Crystal record: Ag7Ge (Fm-3m)

This crystal was built from Pd7Ge (Fm-3m) by replacing Pd by Ag.

How was it computed?
We optimised the atoms and lattice with plane-wave r2SCAN in VASP, keeping the symmetry. For comparison we relaxed it with PBEsol (GPAW), the machine-learned potential PET-OMAD-S and OFR2 (VASP).

Computing times, on virtual CPUs of a shared Intel Xeon server
Method | k-points | One run
r2SCAN (VASP) | 8×8×8 | not given
PBEsol (GPAW) | 8×8×8 | 1.8 min on 2 CPUs
OFR2 (VASP) | 8×8×8 | not given
N12-SX (VASP) | 6×6×6 | not given
PET-OMAD-S | n/a | under 1 s on 1 CPU
One run is the wall time to compute the 8-atom cell from scratch, at fixed geometry with those k-points, plus any analysis of its bands, orbitals and charges, which differs between methods. N12-SX (VASP) takes its exact exchange from every second k-point along each axis.

r2SCAN: This metal's shear constants change too much with the k-mesh or smearing to give. OFR2 is an orbital-free form of r2SCAN, made for metals, which takes the density's Laplacian in place of the kinetic energy density. The density of states is a broadened average over interpolated bands, and can be 20% or more from the value at the Fermi level itself.

What does the calculation predict?
Property | r2SCAN | PBEsol | PET-OMAD-S | OFR2
Formation energy (eV/atom) | 0.071 | 0.033 | 0.033 | 0.060
Volume per atom (Å³) | 17.32 | 16.70 | 16.72 | 16.83
Bulk modulus (GPa) | 100 | 114 | 110 | n/a
Density of states at E_F (states/eV per atom) | 0.26 | 0.27 | n/a | 0.27
Highest phonon at Γ (cm⁻¹) | n/a | 181 | 181 | n/a

It has no band gap in r2SCAN, and the states at the Fermi level are mainly Ag d and Ag p. It has none in N12-SX either. The tight-binding model GFN1-xTB disagrees on the volume per atom, giving 18.65 Å³.

What is known of its stability?
At 0 K, PBEsol finds no imaginary vibration at the zone centre. In r2SCAN it is unstable against its elements.

Where are the atoms?
{"space_group": "Fm-3m (No. 225)", "abc_angstrom": [8.214, 8.214, 8.214], "angles": [90, 90, 90], "sites": [["Ge", "4b", 0, 0, 0.5], ["Ag", "4a", 0, 0, 0], ["Ag", "24d", 0, 0.25, 0.25]]}